Monoclinic HfTi2NbN4 from first principles

The starting structure is that of TiN (Fm-3m), with 1/4 of the Ti replaced by Nb and 1/4 of the Ti replaced by Hf in one ordered arrangement.

Method
The geometry is from PBEsol (420 eV cutoff) under symmetry constraints. Values from the machine-learned potential PET-OMat-S follow a separate relaxation.

Computing times, on virtual CPUs of a shared Intel Xeon (Granite Rapids) server
Method | k-points | One run
PBEsol | 13×13×7 | 63 s on 6 CPUs
r2SCAN+SOC | 13×13×7 | 8.5 min on 12 CPUs
PET-OMat-S | n/a | under 1 s on 1 CPU
One run is the wall time to compute the 8-atom cell from scratch, at fixed geometry with those k-points, plus any analysis of its bands, orbitals and charges, which differs between methods.

The density of states is a broadened average over interpolated bands, and can be 20% or more from the value at the Fermi level itself.

Structure
The crystal is monoclinic (C2/m). Its primitive cell in fractional coordinates:
a, b, c = 5.292, 5.292, 5.34 Å; α, β, γ = 99.73°, 99.73°, 33.51°
N 0.868 0.868 0.1198
N 0.6318 0.6318 0.3735
N 0.3682 0.3682 0.6265
N 0.132 0.132 0.8802
Ti 0.7433 0.7433 0.7391
Ti 0.2567 0.2567 0.2609
Nb 0 0 0.5
Hf 0.5 0.5 0

Stability
At 0 K, PBEsol finds no imaginary vibration at the zone centre, though PET-OMat-S finds it unstable, with imaginary vibration in a supercell of 64 atoms (down to 34i cm⁻¹).

Properties
Property | PBEsol | PET-OMat-S
Formation energy (eV/atom) | −1.721 | −1.585
Volume per atom (Å³) | 10.16 | 10.53
Bulk modulus (GPa) | n/a | 263
Density of states at E_F (states/eV per atom) | 0.38 | n/a
Highest phonon at Γ (cm⁻¹) | 589 | 562

It has no band gap in PBEsol, and the states at the Fermi level are mainly Ti d and Nb d.